Relaxed structures: Ge7Si5

Biaxial strain was applied to Ge7Si5 in the (001) plane. Positive strain is tensile. Indices refer to the conventional cell of the ordered crystal (Cm). On the cubic axes of the simpler crystal in which Si and Ge aren't told apart, (001) is of the type {311}. The atoms and the rest of the lattice relaxed, so that the only stress is the imposed one.

Ge7Si5 (Cm), -1.2% biaxial strain in the (001) plane, relaxed in PBEsol (GPAW):
{"group": "Cm", "cell": {"a": 12.919, "b": 3.904, "c": 11.207, "beta": 115.06}, "sites": [["Ge", "2a", 0.0003, 0, 0.0037], ["Ge", "2a", 0.1635, 0, 0.4552], ["Ge", "2a", 0.1669, 0, 0.9545], ["Ge", "2a", 0.3321, 0.5, 0.792], ["Ge", "2a", 0.3336, 0.5, 0.2963], ["Ge", "2a", 0.335, 0, 0.6644], ["Ge", "2a", 0.3355, 0, 0.1673], ["Si", "2a", 0, 0, 0.5038], ["Si", "2a", 0.0026, 0.5, 0.6241], ["Si", "2a", 0.0034, 0.5, 0.1286], ["Si", "2a", 0.1633, 0.5, 0.8287], ["Si", "2a", 0.1637, 0.5, 0.3315]]}

Ge7Si5 (Cm), -2.4% biaxial strain in the (001) plane, relaxed in PBEsol (GPAW):
{"group": "Cm", "cell": {"a": 12.762, "b": 3.856, "c": 11.277, "beta": 114.84}, "sites": [["Ge", "2a", 0.1639, 0, 0.4555], ["Ge", "2a", 0.1673, 0, 0.9548], ["Ge", "2a", 0.3325, 0.5, 0.7923], ["Ge", "2a", 0.3341, 0.5, 0.2966], ["Ge", "2a", 0.3346, 0, 0.6641], ["Ge", "2a", 0.3351, 0, 0.167], ["Ge", "2a", 0.4998, 0.5, 0.0034], ["Si", "2a", 0.0031, 0.5, 0.6243], ["Si", "2a", 0.0038, 0.5, 0.1288], ["Si", "2a", 0.1628, 0.5, 0.8285], ["Si", "2a", 0.1632, 0.5, 0.3312], ["Si", "2a", 0.4997, 0.5, 0.5036]]}

Ge7Si5 (Cm), -3.6% biaxial strain in the (001) plane, relaxed in PBEsol (GPAW):
{"group": "Cm", "cell": {"a": 12.605, "b": 3.809, "c": 11.354, "beta": 114.6}, "sites": [["Ge", "2a", 0.1644, 0, 0.4558], ["Ge", "2a", 0.1679, 0, 0.9552], ["Ge", "2a", 0.3331, 0.5, 0.7927], ["Ge", "2a", 0.334, 0, 0.6637], ["Ge", "2a", 0.3345, 0, 0.1666], ["Ge", "2a", 0.3347, 0.5, 0.297], ["Ge", "2a", 0.4992, 0.5, 0.003], ["Si", "2a", 0.0037, 0.5, 0.6247], ["Si", "2a", 0.0044, 0.5, 0.129], ["Si", "2a", 0.1622, 0.5, 0.8282], ["Si", "2a", 0.1626, 0.5, 0.3308], ["Si", "2a", 0.4992, 0.5, 0.5033]]}

Ge7Si5 (Cm), -3.6% biaxial strain in the (001) plane, other dimensions held, relaxed in PBEsol (GPAW):
{"group": "Cm", "cell": {"a": 12.605, "b": 3.809, "c": 11.067, "beta": 114.46}, "sites": [["Ge", "2a", 0.1641, 0, 0.4557], ["Ge", "2a", 0.1677, 0, 0.9552], ["Ge", "2a", 0.3326, 0.5, 0.7924], ["Ge", "2a", 0.3343, 0.5, 0.297], ["Ge", "2a", 0.3344, 0, 0.6637], ["Ge", "2a", 0.3349, 0, 0.1668], ["Ge", "2a", 0.4995, 0.5, 0.003], ["Si", "2a", 0.0034, 0.5, 0.6246], ["Si", "2a", 0.0039, 0.5, 0.1288], ["Si", "2a", 0.1626, 0.5, 0.8285], ["Si", "2a", 0.1631, 0.5, 0.331], ["Si", "2a", 0.4995, 0.5, 0.5035]]}
